Cubic Pb3WO6 from first principles

Pb3WO6 was derived from Ba3WO6 (Fm-3m) by replacing Ba by Pb.

How was it computed?
r2SCAN: meta-GGA DFT (VASP), gave the structure
HSE06@PBE: hybrid DFT (GPAW), at the r2SCAN geometry
PBEsol: plane-wave DFT (GPAW), relaxed for itself

Computing times, on virtual CPUs of a shared Intel Xeon server
Method | k-points | One run
r2SCAN (VASP) | 5×5×5 | not given
r2SCAN (GPAW) | 5×5×5 | 2.6 min on 6 CPUs
PBEsol (GPAW) | 5×5×5 | 1.9 min on 2 CPUs
mBJ (VASP) | 5×5×5 | not given
HSE06@PBE (GPAW) | 3×3×3 | 3 min on 4 CPUs
One run is the wall time to compute the 10-atom cell from scratch, at fixed geometry with those k-points, plus any analysis of its bands, orbitals and charges, which differs between methods.

A machine-learned potential finds that this structure, once disturbed, distorts and gains at least 188 meV per atom. Spin-orbit coupling is left out of the properties listed below, though the crystal holds Pb and W.

Where are the atoms?
data_Pb3WO6
_symmetry_space_group_name_H-M 'Fm-3m'
_symmetry_Int_Tables_number 225
_cell_length_a 8.607
_cell_length_b 8.607
_cell_length_c 8.607
_cell_angle_alpha 90
_cell_angle_beta 90
_cell_angle_gamma 90
loop_
_atom_site_label
_atom_site_fract_x
_atom_site_fract_y
_atom_site_fract_z
O1 0 0 0.2228
Pb1 0.25 0.25 0.25
Pb2 0 0 0.5
W1 0 0 0

W has 6 O at 1.92 Å.

What does the calculation predict?
Property | r2SCAN | HSE06@PBE | PBEsol
Band gap (eV) | 0.55 | 1.16 | 0.07
Formation energy (eV/atom) | −1.516 | n/a | −1.361
Volume per atom (Å³) | 15.94 | n/a | 15.66
Harmonic-mean electron mass (m_e) | 0.400 | n/a | n/a
Harmonic-mean hole mass (m_e) | 0.31 | n/a | n/a

In r2SCAN the gap is indirect; the valence edge is mainly O p and Pb s; the conduction edge is mainly Pb p. mBJ in the program VASP disagrees on the harmonic-mean electron mass, giving 0.506 m_e. The machine-learned potential PET-MAD-S 1.6 has no result, as its relaxation didn't settle in 90 steps.